Relaxed structures: Sc5AgSe8

In Sc5AgSe8, a fraction x of the Sc atoms was replaced by Al. Every composition used one cell of 14 atoms with 5 of these sites, and the atoms and the lattice relaxed.

Sc5AgSe8 (F-43m), relaxed in LDA (VASP):
{"group": "F-43m", "cell": {"a": 11.015}, "sites": [["Ag", "4a", 0, 0, 0], ["Sc", "4c", 0.25, 0.25, 0.25], ["Sc", "16e", 0.13, 0.13, 0.63], ["Se", "16e", 0.117, 0.117, 0.383], ["Se", "16e", 0.1326, 0.1326, 0.8674]]}

Sc5AgSe8 (F-43m), relaxed in r2SCAN+D3(BJ)-ATM (our DFT code):
{"group": "F-43m", "cell": {"a": 11.188}, "sites": [["Ag", "4a", 0, 0, 0], ["Sc", "4c", 0.25, 0.25, 0.25], ["Sc", "16e", 0.13, 0.13, 0.63], ["Se", "16e", 0.1173, 0.1173, 0.3827], ["Se", "16e", 0.1335, 0.1335, 0.8665]]}

Sc5AgSe8 (F-43m), relaxed in SCAN+rVV10 (VASP):
{"group": "F-43m", "cell": {"a": 11.194}, "sites": [["Ag", "4a", 0, 0, 0], ["Sc", "4c", 0.25, 0.25, 0.25], ["Sc", "16e", 0.1299, 0.1299, 0.6299], ["Se", "16e", 0.1173, 0.1173, 0.3827], ["Se", "16e", 0.1333, 0.1333, 0.8667]]}

Sc5AgSe8 (F-43m), relaxed in B1WC (VASP):
{"group": "F-43m", "cell": {"a": 11.123}, "sites": [["Ag", "4a", 0, 0, 0], ["Sc", "4c", 0.25, 0.25, 0.25], ["Sc", "16e", 0.1302, 0.1302, 0.6302], ["Se", "16e", 0.117, 0.117, 0.383], ["Se", "16e", 0.1333, 0.1333, 0.8667]]}

Sc5AgSe8 (F-43m), relaxed in rev-vdW-DF2 (CP2K):
{"group": "F-43m", "cell": {"a": 11.247}, "sites": [["Ag", "4a", 0, 0, 0], ["Sc", "4c", 0.25, 0.25, 0.25], ["Sc", "16e", 0.1302, 0.1302, 0.6302], ["Se", "16e", 0.1172, 0.1172, 0.3828], ["Se", "16e", 0.1338, 0.1338, 0.8662]]}

Sc3Al2AgSe8 (R3m), relaxed in PBEsol (our DFT code):
{"group": "R3m", "cell": {"a": 7.696, "c": 19.053}, "sites": [["Ag", "3a", 0, 0, 0.9986], ["Al", "3a", 0, 0, 0.2506], ["Al", "3a", 0, 0, 0.6333], ["Sc", "9b", 0.1728, 0.3455, 0.4563], ["Se", "3a", 0, 0, 0.378], ["Se", "3a", 0, 0, 0.8666], ["Se", "9b", 0.026, 0.513, 0.3742], ["Se", "9b", 0.1757, 0.3514, 0.2105]]}

Sc3Al2AgSe8 (R3m), relaxed in r2SCAN (our DFT code):
{"group": "R3m", "cell": {"a": 7.777, "c": 19.149}, "sites": [["Ag", "3a", 0, 0, 0.9994], ["Al", "3a", 0, 0, 0.2505], ["Al", "3a", 0, 0, 0.6342], ["Sc", "9b", 0.1728, 0.3455, 0.4565], ["Se", "3a", 0, 0, 0.3775], ["Se", "3a", 0, 0, 0.8662], ["Se", "9b", 0.0285, 0.5142, 0.3739], ["Se", "9b", 0.1743, 0.3486, 0.2103]]}

Sc3Al2AgSe8 (R3m), relaxed in SCAN+rVV10 (VASP):
{"group": "R3m", "cell": {"a": 7.743, "c": 19.063}, "sites": [["Ag", "3a", 0, 0, 0.9997], ["Al", "3a", 0, 0, 0.2504], ["Al", "3a", 0, 0, 0.6338], ["Sc", "9b", 0.1724, 0.3447, 0.4566], ["Se", "3a", 0, 0, 0.3772], ["Se", "3a", 0, 0, 0.8667], ["Se", "9b", 0.0277, 0.5139, 0.3737], ["Se", "9b", 0.1743, 0.3486, 0.2105]]}

Sc2Al3AgSe8 (Imm2), relaxed in PBEsol (our DFT code):
{"group": "Imm2", "cell": {"a": 7.622, "b": 7.631, "c": 10.957}, "sites": [["Ag", "2a", 0, 0, 0.9971], ["Al", "2b", 0, 0.5, 0.2491], ["Al", "4c", 0.2373, 0.5, 0.8662], ["Sc", "4d", 0, 0.2589, 0.6314], ["Se", "4c", 0.2404, 0.5, 0.6394], ["Se", "4c", 0.2458, 0, 0.6153], ["Se", "4d", 0, 0.2306, 0.3788], ["Se", "4d", 0, 0.2754, 0.8707]]}

Sc2Al3AgSe8 (Imm2), relaxed in r2SCAN (our DFT code):
{"group": "Imm2", "cell": {"a": 7.648, "b": 7.702, "c": 11.067}, "sites": [["Ag", "2a", 0, 0, 0.9949], ["Al", "2b", 0, 0.5, 0.25], ["Al", "4c", 0.2369, 0.5, 0.8637], ["Sc", "4d", 0, 0.258, 0.6318], ["Se", "4c", 0.2401, 0.5, 0.6401], ["Se", "4c", 0.2473, 0, 0.6176], ["Se", "4d", 0, 0.2314, 0.3789], ["Se", "4d", 0, 0.2781, 0.8704]]}

Sc2Al3AgSe8 (Imm2), relaxed in LDA (VASP):
{"group": "Imm2", "cell": {"a": 7.567, "b": 7.575, "c": 10.867}, "sites": [["Ag", "2a", 0, 0, 0.0022], ["Al", "2b", 0, 0.5, 0.251], ["Al", "4d", 0, 0.2623, 0.6332], ["Sc", "4c", 0.2413, 0.5, 0.8689], ["Se", "4c", 0.2255, 0.5, 0.6292], ["Se", "4c", 0.2306, 0, 0.6212], ["Se", "4d", 0, 0.2454, 0.3847], ["Se", "4d", 0, 0.2595, 0.8612]]}

Sc2Al3AgSe8 (Imm2), relaxed in r2SCAN+D3(BJ)-ATM (our DFT code):
{"group": "Imm2", "cell": {"a": 7.622, "b": 7.671, "c": 11.003}, "sites": [["Ag", "2a", 0, 0, 0.9949], ["Al", "2b", 0, 0.5, 0.2498], ["Al", "4c", 0.2371, 0.5, 0.8648], ["Sc", "4d", 0, 0.2582, 0.6315], ["Se", "4c", 0.2406, 0.5, 0.6402], ["Se", "4c", 0.2473, 0, 0.617], ["Se", "4d", 0, 0.2318, 0.3785], ["Se", "4d", 0, 0.2777, 0.8707]]}

Sc2Al3AgSe8 (Imm2), relaxed in SCAN+rVV10 (VASP):
{"group": "Imm2", "cell": {"a": 7.622, "b": 7.668, "c": 11.0}, "sites": [["Ag", "2a", 0, 0, 0.9951], ["Al", "2b", 0, 0.5, 0.2495], ["Al", "4c", 0.237, 0.5, 0.8653], ["Sc", "4d", 0, 0.2589, 0.6314], ["Se", "4c", 0.2413, 0.5, 0.6403], ["Se", "4c", 0.2472, 0, 0.6165], ["Se", "4d", 0, 0.2316, 0.3784], ["Se", "4d", 0, 0.2773, 0.8708]]}

Sc2Al3AgSe8 (Imm2), relaxed in B1WC (VASP):
{"group": "Imm2", "cell": {"a": 7.594, "b": 7.625, "c": 10.936}, "sites": [["Ag", "2a", 0, 0, 0.9958], ["Al", "2b", 0, 0.5, 0.2498], ["Al", "4c", 0.2368, 0.5, 0.8657], ["Sc", "4d", 0, 0.2585, 0.6313], ["Se", "4c", 0.2408, 0.5, 0.6401], ["Se", "4c", 0.2467, 0, 0.6157], ["Se", "4d", 0, 0.2305, 0.3786], ["Se", "4d", 0, 0.2769, 0.8709]]}

Sc2Al3AgSe8 (Imm2), relaxed in rev-vdW-DF2 (CP2K):
{"group": "Imm2", "cell": {"a": 7.686, "b": 7.726, "c": 11.164}, "sites": [["Ag", "2a", 0, 0, 0.9951], ["Al", "2b", 0, 0.5, 0.25], ["Al", "4c", 0.2377, 0.5, 0.8628], ["Sc", "4d", 0, 0.2581, 0.6326], ["Se", "4c", 0.2397, 0.5, 0.6392], ["Se", "4c", 0.246, 0, 0.6175], ["Se", "4d", 0, 0.2312, 0.381], ["Se", "4d", 0, 0.2769, 0.8695]]}

ScAl4AgSe8 (R3m), relaxed in PBEsol (our DFT code):
{"group": "R3m", "cell": {"a": 7.573, "c": 18.766}, "sites": [["Ag", "3a", 0, 0, 0.9955], ["Al", "3a", 0, 0, 0.2488], ["Al", "9b", 0.175, 0.35, 0.4559], ["Sc", "3a", 0, 0, 0.6322], ["Se", "3a", 0, 0, 0.3844], ["Se", "3a", 0, 0, 0.8627], ["Se", "9b", 0.018, 0.509, 0.3828], ["Se", "9b", 0.1752, 0.3503, 0.2035]]}

ScAl4AgSe8 (R3m), relaxed in r2SCAN (our DFT code):
{"group": "R3m", "cell": {"a": 7.614, "c": 18.906}, "sites": [["Ag", "3a", 0, 0, 0.9953], ["Al", "3a", 0, 0, 0.2488], ["Al", "9b", 0.1758, 0.3517, 0.4557], ["Sc", "3a", 0, 0, 0.6317], ["Se", "3a", 0, 0, 0.384], ["Se", "3a", 0, 0, 0.8623], ["Se", "9b", 0.0197, 0.5099, 0.3833], ["Se", "9b", 0.1742, 0.3483, 0.2036]]}

ScAl4AgSe8 (R3m), relaxed in SCAN+rVV10 (VASP):
{"group": "R3m", "cell": {"a": 7.577, "c": 18.824}, "sites": [["Ag", "3a", 0, 0, 0.9948], ["Al", "3a", 0, 0, 0.2491], ["Al", "9b", 0.1755, 0.351, 0.4559], ["Sc", "3a", 0, 0, 0.6314], ["Se", "3a", 0, 0, 0.3842], ["Se", "3a", 0, 0, 0.8625], ["Se", "9b", 0.0187, 0.5093, 0.3833], ["Se", "9b", 0.1741, 0.3483, 0.2035]]}

Al5AgSe8 (F-43m), relaxed in HSE06 (our DFT code):
{"group": "F-43m", "cell": {"a": 10.693}, "sites": [["Ag", "4a", 0, 0, 0], ["Al", "4c", 0.25, 0.25, 0.25], ["Al", "16e", 0.1322, 0.1322, 0.6322], ["Se", "16e", 0.1161, 0.1161, 0.3839], ["Se", "16e", 0.1361, 0.1361, 0.8639]]}

Al5AgSe8 (F-43m), relaxed in PBEsol (our DFT code):
{"group": "F-43m", "cell": {"a": 10.653}, "sites": [["Ag", "4a", 0, 0, 0], ["Al", "4c", 0.25, 0.25, 0.25], ["Al", "16e", 0.1318, 0.1318, 0.6318], ["Se", "16e", 0.1159, 0.1159, 0.3841], ["Se", "16e", 0.1353, 0.1353, 0.8647]]}

Al5AgSe8 (F-43m), relaxed in r2SCAN (our DFT code):
{"group": "F-43m", "cell": {"a": 10.704}, "sites": [["Ag", "4a", 0, 0, 0], ["Al", "4c", 0.25, 0.25, 0.25], ["Al", "16e", 0.1321, 0.1321, 0.6321], ["Se", "16e", 0.1165, 0.1165, 0.3835], ["Se", "16e", 0.1359, 0.1359, 0.8641]]}

Al5AgSe8 (F-43m), relaxed in SCAN+rVV10 (VASP):
{"group": "F-43m", "cell": {"a": 10.653}, "sites": [["Ag", "4a", 0, 0, 0], ["Al", "4c", 0.25, 0.25, 0.25], ["Al", "16e", 0.1318, 0.1318, 0.6318], ["Se", "16e", 0.1164, 0.1164, 0.3836], ["Se", "16e", 0.1356, 0.1356, 0.8644]]}

Al5AgSe8 (F-43m), relaxed in rev-vdW-DF2 (CP2K):
{"group": "F-43m", "cell": {"a": 10.793}, "sites": [["Ag", "4a", 0, 0, 0], ["Al", "4c", 0.25, 0.25, 0.25], ["Al", "16e", 0.1324, 0.1324, 0.6324], ["Se", "16e", 0.116, 0.116, 0.384], ["Se", "16e", 0.1357, 0.1357, 0.8643]]}
